Relaxed structures: Zn6S2Se3Te

Shear strain was applied to Zn6S2Se3Te between [0001] and [1-100]. The strain is the decrease of the right angle between them, in hundredths of a radian. Only the atoms relaxed in the strained cells.

Zn6S2Se3Te (P3m1), +1.5% shear strain between [0001] and [1-100], relaxed in PBEsol (Quantum ESPRESSO):
{"group": "Cm", "cell": {"a": 6.861, "b": 3.961, "c": 19.54, "beta": 90.86}, "sites": [["S", "2a", 0.3327, 0, 0.7997], ["S", "2a", 0.5, 0.5, 0.2887], ["Se", "2a", 0.3325, 0, 0.1268], ["Se", "2a", 0.3337, 0, 0.4486], ["Se", "2a", 0.4992, 0.5, 0.9595], ["Te", "2a", 0.4978, 0.5, 0.6249], ["Zn", "2a", 0.0004, 0, 0.8341], ["Zn", "2a", 0.0005, 0, 0.1698], ["Zn", "2a", 0.0019, 0, 0.491], ["Zn", "2a", 0.3331, 0, 0.6818], ["Zn", "2a", 0.3339, 0, 0.0019], ["Zn", "2a", 0.3344, 0, 0.3232]]}

Zn6S2Se3Te (P3m1), +3% shear strain between [0001] and [1-100], relaxed in PBEsol (Quantum ESPRESSO):
{"group": "Cm", "cell": {"a": 6.862, "b": 3.961, "c": 19.541, "beta": 91.72}, "sites": [["S", "2a", 0.332, 0, 0.7997], ["S", "2a", 0.5, 0.5, 0.2887], ["Se", "2a", 0.3317, 0, 0.1268], ["Se", "2a", 0.3342, 0, 0.4486], ["Se", "2a", 0.4982, 0.5, 0.9595], ["Te", "2a", 0.4956, 0.5, 0.6248], ["Zn", "2a", 0.0008, 0, 0.8341], ["Zn", "2a", 0.0011, 0, 0.1697], ["Zn", "2a", 0.0037, 0, 0.4911], ["Zn", "2a", 0.3328, 0, 0.6818], ["Zn", "2a", 0.3344, 0, 0.0019], ["Zn", "2a", 0.3356, 0, 0.3232]]}

Zn6S2Se3Te (P3m1), +4.5% shear strain between [0001] and [1-100], relaxed in PBEsol (Quantum ESPRESSO):
{"group": "Cm", "cell": {"a": 6.863, "b": 3.961, "c": 19.544, "beta": 92.58}, "sites": [["S", "2a", 0.0005, 0, 0.2887], ["S", "2a", 0.3307, 0, 0.7997], ["Se", "2a", 0.3315, 0, 0.1268], ["Se", "2a", 0.3356, 0, 0.4486], ["Se", "2a", 0.4969, 0.5, 0.9594], ["Te", "2a", 0.4922, 0.5, 0.6248], ["Zn", "2a", 0.0005, 0, 0.8341], ["Zn", "2a", 0.0022, 0, 0.1698], ["Zn", "2a", 0.0066, 0, 0.4911], ["Zn", "2a", 0.3313, 0, 0.6818], ["Zn", "2a", 0.3346, 0, 0.0019], ["Zn", "2a", 0.3373, 0, 0.3233]]}
